Relaxed structures: Mg2Ge

In Mg2Ge, one Mg atom in 32 was replaced by V or Cr. All runs used one cell of 48 atoms, in which the atoms and the lattice relaxed.

Mg2Ge (Fm-3m), relaxed in r2SCAN+rVV10:
{"group": "Fm-3m", "cell": {"a": 6.352}, "sites": [["Ge", "4a", 0, 0, 0], ["Mg", "8c", 0.25, 0.25, 0.25]]}

V substituting for Mg in Mg2Ge (Fm-3m), 1 in 32, spin-polarized, relaxed in r2SCAN:
{"group": "I-43m", "cell": {"a": 12.706}, "sites": [["Ge", "8c", 0.1219, 0.1219, 0.1219], ["Ge", "24g", 0.1251, 0.3748, 0.3748], ["Mg", "6b", 0, 0, 0.5], ["Mg", "8c", 0.2486, 0.2486, 0.2486], ["Mg", "12d", 0, 0.25, 0.5], ["Mg", "12e", 0, 0, 0.2484], ["Mg", "24g", 0.001, 0.25, 0.75], ["V", "2a", 0, 0, 0]]}

V substituting for Mg in Mg2Ge (Fm-3m), 1 in 32, spin-polarized, relaxed in PBEsol:
{"group": "I-43m", "cell": {"a": 12.683}, "sites": [["Ge", "8c", 0.1194, 0.1194, 0.1194], ["Ge", "24g", 0.125, 0.3743, 0.3743], ["Mg", "6b", 0, 0, 0.5], ["Mg", "8c", 0.2474, 0.2474, 0.2474], ["Mg", "12d", 0, 0.25, 0.5], ["Mg", "12e", 0, 0, 0.2494], ["Mg", "24g", 0.002, 0.2499, 0.7501], ["V", "2a", 0, 0, 0]]}

V substituting for Mg in Mg2Ge (Fm-3m), 1 in 32, spin-polarized, relaxed in r2SCAN+rVV10:
{"group": "I-43m", "cell": {"a": 12.678}, "sites": [["Ge", "8c", 0.1218, 0.1218, 0.1218], ["Ge", "24g", 0.1251, 0.3748, 0.3748], ["Mg", "6b", 0, 0, 0.5], ["Mg", "8c", 0.2485, 0.2485, 0.2485], ["Mg", "12d", 0, 0.25, 0.5], ["Mg", "12e", 0, 0, 0.2485], ["Mg", "24g", 0.0011, 0.25, 0.75], ["V", "2a", 0, 0, 0]]}

Cr substituting for Mg in Mg2Ge (Fm-3m), 1 in 32, spin-polarized, relaxed in r2SCAN:
{"group": "I-43m", "cell": {"a": 12.713}, "sites": [["Cr", "2a", 0, 0, 0], ["Ge", "8c", 0.1239, 0.1239, 0.1239], ["Ge", "24g", 0.1247, 0.1247, 0.6255], ["Mg", "6b", 0, 0, 0.5], ["Mg", "8c", 0.2497, 0.2497, 0.2497], ["Mg", "12d", 0, 0.25, 0.5], ["Mg", "12e", 0, 0, 0.246], ["Mg", "24g", 0.0003, 0.2499, 0.2499]]}

Cr substituting for Mg in Mg2Ge (Fm-3m), 1 in 32, spin-polarized, relaxed in PBEsol:
{"group": "I-43m", "cell": {"a": 12.694}, "sites": [["Cr", "2a", 0, 0, 0], ["Ge", "8c", 0.1217, 0.1217, 0.1217], ["Ge", "24g", 0.1248, 0.1248, 0.6253], ["Mg", "6b", 0, 0, 0.5], ["Mg", "8c", 0.2486, 0.2486, 0.2486], ["Mg", "12d", 0, 0.25, 0.5], ["Mg", "12e", 0, 0, 0.2464], ["Mg", "24g", 0.0001, 0.2497, 0.7503]]}

Cr substituting for Mg in Mg2Ge (Fm-3m), 1 in 32, spin-polarized, relaxed in r2SCAN+rVV10:
{"group": "I-43m", "cell": {"a": 12.684}, "sites": [["Cr", "2a", 0, 0, 0], ["Ge", "8c", 0.1238, 0.1238, 0.1238], ["Ge", "24g", 0.1247, 0.1247, 0.6255], ["Mg", "6b", 0, 0, 0.5], ["Mg", "8c", 0.2496, 0.2496, 0.2496], ["Mg", "12d", 0, 0.25, 0.5], ["Mg", "12e", 0, 0, 0.2461], ["Mg", "24g", 0.0003, 0.2499, 0.2499]]}
